Relaxed structures: BaTiO3

In strained BaTiO3, one Ti atom in 7 was replaced by V or Zr. All runs used one cell of 35 atoms, in which the atoms and the lattice normal to the strained plane relaxed.

BaTiO3 (R3m), under +1% of biaxial strain in the (0001) plane, relaxed in PBEsol (Quantum ESPRESSO):
{"group": "R3m", "cell": {"a": 5.706, "c": 6.923}, "sites": [["Ba", "3a", 0, 0, 0.001], ["O", "9b", 0.1698, 0.3397, 0.3187], ["Ti", "3a", 0, 0, 0.514]]}

V substituting for Ti in BaTiO3 (R3m), under +1% of biaxial strain in the (0001) plane, 1 in 7, spin-polarized, relaxed in PBEsol (Quantum ESPRESSO):
35
Lattice="-0.0218 0.0165 6.8902 -8.5655 1.6525 2.3269 2.8455 -8.2297 2.2688" pbc="T T T"
O 1.399 -5.787 2.163
O -1.436 -0.853 2.213
O -4.242 -0.829 2.205
Ba -0.015 -3.271 2.287
Ti -2.907 -4.925 3.514
Ti -5.746 0.026 3.544
O -2.865 -6.557 4.508
O -4.277 -4.127 4.492
O -1.474 -4.13 4.491
O -5.713 -1.598 4.514
O 0.017 -1.619 4.505
O -7.132 0.829 4.532
O -4.301 0.826 4.516
Ba -0.03 -6.566 4.57
Ba -2.877 -1.635 4.592
V 2.815 -8.206 5.778
Ti -5.734 -3.283 5.839
Ti -0.035 -3.248 5.79
O 1.515 -7.467 6.68
O -5.702 -4.904 6.817
O -0.01 -4.921 6.782
O -7.123 -2.484 6.801
O -4.319 -2.469 6.796
O -1.407 -2.475 6.781
O -2.854 0.048 6.78
Ba -2.891 -4.913 6.88
Ba -5.747 0.017 6.91
Ti -0.089 -6.522 8.113
Ti -2.884 -1.609 8.128
O -4.318 -5.788 9.092
O -1.431 -5.761 9.09
O -2.881 -3.251 9.089
O -7.171 -0.826 9.128
Ba 2.814 -8.21 9.151
Ba -5.741 -3.256 9.191

Zr substituting for Ti in BaTiO3 (R3m), under +1% of biaxial strain in the (0001) plane, 1 in 7, relaxed in PBEsol (Quantum ESPRESSO):
{"group": "R3", "cell": {"a": 15.095, "c": 6.977}, "sites": [["Ba", "3a", 0, 0, 0.0035], ["Ba", "9b", 0.0473, 0.2409, 0.6667], ["Ba", "9b", 0.1426, 0.7156, 0.9982], ["O", "9b", 0.0243, 0.6202, 0.3474], ["O", "9b", 0.0248, 0.1239, 0.3389], ["O", "9b", 0.0702, 0.3549, 0.0137], ["O", "9b", 0.0745, 0.8586, 0.0132], ["O", "9b", 0.1226, 0.0993, 0.6851], ["O", "9b", 0.1653, 0.8289, 0.3481], ["O", "9b", 0.1892, 0.4521, 0.6784], ["Ti", "9b", 0.0464, 0.2361, 0.1528], ["Ti", "9b", 0.1405, 0.7154, 0.4904], ["Zr", "3a", 0, 0, 0.5003]]}
